Relaxed structures from a DFT study of Si on Ga's site in Ga2O3 (R-3c)

They can include metastable forms and reference structures, such as a clean host or a free molecule. Learned potentials proposed many of the starting structures, and made any amorphous part.

A periodic cell (Ga31O48Si, charge -1), relaxed in DD-RSH-CAM:
80
Lattice="-4.9855 -8.6352 0 -9.971 0 0 -4.9855 -2.8784 -8.9624" pbc="T T T"
Ga -10.028 -8.571 -8.73
Ga -7.506 -4.399 -8.731
Ga -12.379 -4.3 -8.732
Ga -14.956 -8.634 -8.638
Si -4.984 -2.878 -8.408
O -9.105 -10.17 -7.913
O -14.225 -4.298 -7.914
O -6.581 -2.799 -7.914
O -13.937 -10.07 -7.837
O -16.708 -8.797 -7.837
O -11.726 -8.749 -7.803
O -9.224 -7.088 -7.822
O -14.224 -7.032 -7.834
O -6.499 -5.78 -7.805
O -11.499 -5.737 -7.823
O -9.19 -4.441 -7.823
O -11.688 -2.736 -7.804
Ga -12.491 -7.172 -6.978
Ga -7.485 -7.232 -6.978
Ga -9.937 -2.865 -6.978
Ga -17.486 -10.172 -6.383
Ga -12.361 -10.057 -6.384
Ga -9.971 -5.757 -6.421
Ga -15.022 -5.68 -6.384
O -15.694 -10.205 -5.575
O -13.231 -8.493 -5.575
O -8.242 -8.548 -5.625
O -15.946 -7.213 -5.574
O -10.963 -7.168 -5.592
O -13.251 -5.864 -5.623
O -8.252 -5.913 -5.593
O -10.698 -4.195 -5.593
O -8.421 -2.863 -5.624
O -10.766 -10.12 -5.472
O -5.795 -4.267 -5.472
O -13.352 -2.888 -5.472
Ga -9.973 -8.611 -4.754
Ga -12.441 -4.328 -4.753
Ga -7.498 -4.332 -4.754
Ga -14.956 -8.636 -4.702
Ga -4.986 -2.879 -4.396
Ga -12.481 -7.2 -4.176
Ga -7.465 -7.208 -4.175
Ga -9.966 -2.861 -4.175
O -9.189 -7.311 -3.357
O -11.709 -5.652 -3.357
O -9.012 -4.303 -3.359
O -11.45 -8.588 -3.347
O -6.495 -8.644 -3.325
O -14.207 -7.321 -3.324
O -6.778 -5.621 -3.346
O -4.011 -4.334 -3.339
O -11.682 -3.057 -3.346
O -6.732 -2.993 -3.339
O -9.209 -1.303 -3.323
O -4.212 -1.306 -3.338
Ga -5.031 -5.733 -2.58
Ga -2.49 -1.491 -2.581
Ga -7.434 -1.41 -2.581
Ga -9.97 -5.757 -2.523
Ga -9.93 -8.668 -1.958
Ga -12.512 -4.338 -1.958
Ga -7.471 -4.266 -1.959
Ga -14.958 -8.636 -1.793
O -12.923 -8.758 -1.173
O -5.898 -6.819 -1.172
O -11.091 -1.699 -1.171
O -8.213 -8.758 -1.092
O -10.646 -7.076 -1.111
O -13.447 -5.78 -1.091
O -8.492 -5.682 -1.108
O -10.773 -4.515 -1.11
O -5.76 -4.373 -1.106
O -3.306 -2.807 -1.104
O -8.253 -2.738 -1.092
O -5.89 -1.463 -1.105
Ga -12.368 -7.165 -0.329
Ga -7.553 -7.131 -0.329
Ga -9.991 -2.977 -0.329
Ga -4.985 -2.88 -0.278

A periodic cell (Ga31O48Si, net moment 1 μB), relaxed in DD-RSH-CAM:
80
Lattice="-4.9855 -8.6352 0 -9.971 0 0 -4.9855 -2.8784 -8.9624" pbc="T T T"
Ga -9.969 -8.672 -8.653
Ga -14.951 -8.634 -8.677
Ga -12.491 -4.292 -8.652
Ga -7.434 -4.298 -8.652
O -13.935 -10.087 -7.861
O -16.714 -8.783 -7.857
O -11.713 -8.77 -7.852
O -14.201 -7.026 -7.859
O -6.477 -5.762 -7.855
O -11.705 -2.73 -7.851
O -9.22 -7.084 -7.844
O -11.491 -5.736 -7.847
O -9.183 -4.441 -7.845
O -9.12 -10.21 -7.743
O -14.244 -4.255 -7.737
O -6.529 -2.794 -7.738
Ga -12.457 -7.186 -7.023
Ga -7.48 -7.196 -7.022
Ga -9.958 -2.881 -7.023
Si -4.978 -2.875 -6.896
Ga -17.444 -10.08 -6.44
Ga -12.449 -10.072 -6.442
Ga -9.965 -5.756 -6.434
Ga -14.955 -5.749 -6.442
O -10.672 -10.273 -5.668
O -5.701 -4.114 -5.666
O -13.52 -2.883 -5.665
O -15.709 -10.205 -5.616
O -13.212 -8.51 -5.617
O -8.229 -8.518 -5.616
O -15.928 -7.189 -5.613
O -10.942 -7.204 -5.61
O -13.223 -5.882 -5.617
O -8.219 -5.88 -5.613
O -10.732 -4.186 -5.613
O -8.441 -2.87 -5.613
Ga -14.949 -8.634 -4.779
Ga -9.95 -8.637 -4.783
Ga -12.467 -4.328 -4.784
Ga -7.477 -4.302 -4.784
Ga -12.457 -7.204 -4.197
Ga -7.463 -7.188 -4.196
Ga -9.973 -2.871 -4.197
Ga -4.98 -2.876 -4.12
O -11.463 -8.649 -3.397
O -6.492 -8.633 -3.365
O -14.192 -7.322 -3.362
O -9.193 -7.326 -3.361
O -11.714 -5.633 -3.362
O -6.711 -5.602 -3.394
O -8.988 -4.301 -3.365
O -4.006 -4.328 -3.369
O -11.721 -3.009 -3.395
O -6.721 -2.993 -3.364
O -9.211 -1.306 -3.362
O -4.212 -1.307 -3.366
Ga -9.965 -5.754 -2.557
Ga -4.996 -5.764 -2.53
Ga -7.472 -1.418 -2.529
Ga -2.471 -1.447 -2.53
Ga -14.95 -8.635 -1.95
Ga -9.942 -8.641 -1.945
Ga -12.476 -4.334 -1.946
Ga -7.477 -4.292 -1.946
O -13.208 -8.756 -1.124
O -8.192 -8.762 -1.087
O -10.698 -7.073 -1.133
O -5.748 -7.069 -1.125
O -13.452 -5.788 -1.084
O -8.46 -5.73 -1.131
O -10.738 -4.467 -1.135
O -5.742 -4.448 -1.13
O -3.24 -2.758 -1.131
O -8.25 -2.721 -1.087
O -10.938 -1.447 -1.121
O -5.955 -1.43 -1.127
Ga -12.419 -7.211 -0.323
Ga -7.479 -7.152 -0.327
Ga -9.999 -2.907 -0.328
Ga -4.979 -2.877 -0.298

A periodic cell (Ga31O48Si, net moment 1 μB), relaxed in DD-RSH-CAM:
80
Lattice="-4.9855 -8.6352 0 -9.971 0 0 -4.9855 -2.8784 -8.9624" pbc="T T T"
Ga -10.007 -8.575 -8.713
Ga -7.513 -4.379 -8.713
Ga -12.394 -4.316 -8.714
Ga -14.956 -8.634 -8.643
Si -4.984 -2.877 -8.203
O -9.111 -10.154 -7.851
O -14.208 -4.3 -7.85
O -6.591 -2.813 -7.85
O -13.932 -10.077 -7.845
O -16.715 -8.797 -7.845
O -11.715 -8.766 -7.839
O -9.216 -7.073 -7.839
O -14.22 -7.025 -7.843
O -11.49 -5.752 -7.84
O -6.49 -5.762 -7.841
O -9.206 -4.441 -7.838
O -11.707 -2.737 -7.84
Ga -12.484 -7.185 -6.995
Ga -7.478 -7.22 -6.995
Ga -9.951 -2.865 -6.994
Ga -17.483 -10.151 -6.367
Ga -12.382 -10.067 -6.367
Ga -9.971 -5.758 -6.419
Ga -15.005 -5.692 -6.367
O -15.695 -10.209 -5.599
O -13.227 -8.493 -5.599
O -8.24 -8.533 -5.617
O -15.949 -7.211 -5.598
O -10.964 -7.177 -5.598
O -13.238 -5.873 -5.615
O -8.246 -5.908 -5.598
O -10.705 -4.191 -5.599
O -8.435 -2.871 -5.615
O -10.775 -10.124 -5.47
O -5.788 -4.274 -5.469
O -13.35 -2.878 -5.469
Ga -14.956 -8.636 -4.771
Ga -9.976 -8.618 -4.757
Ga -12.445 -4.323 -4.756
Ga -7.491 -4.332 -4.756
Ga -4.986 -2.879 -4.377
Ga -12.476 -7.193 -4.185
Ga -7.475 -7.208 -4.184
Ga -9.962 -2.869 -4.185
O -6.492 -8.648 -3.351
O -14.213 -7.32 -3.35
O -9.203 -7.317 -3.356
O -11.708 -5.638 -3.356
O -9.001 -4.311 -3.357
O -9.206 -1.297 -3.351
O -11.483 -8.59 -3.324
O -6.76 -5.649 -3.322
O -3.997 -4.327 -3.337
O -11.667 -3.027 -3.322
O -6.732 -3.007 -3.336
O -4.224 -1.298 -3.336
Ga -5.006 -5.735 -2.576
Ga -2.5 -1.468 -2.576
Ga -7.448 -1.43 -2.577
Ga -9.97 -5.756 -2.534
Ga -9.942 -8.656 -1.966
Ga -12.495 -4.333 -1.966
Ga -7.475 -4.283 -1.966
Ga -14.956 -8.635 -1.929
O -8.212 -8.764 -1.09
O -13.132 -8.742 -1.143
O -10.669 -7.077 -1.115
O -5.807 -7.007 -1.141
O -13.453 -5.779 -1.089
O -8.481 -5.703 -1.113
O -10.762 -4.495 -1.114
O -5.747 -4.429 -1.113
O -3.264 -2.767 -1.112
O -8.248 -2.734 -1.09
O -10.973 -1.526 -1.141
O -5.944 -1.445 -1.112
Ga -12.381 -7.174 -0.332
Ga -7.539 -7.138 -0.331
Ga -9.993 -2.961 -0.331
Ga -4.985 -2.879 -0.296
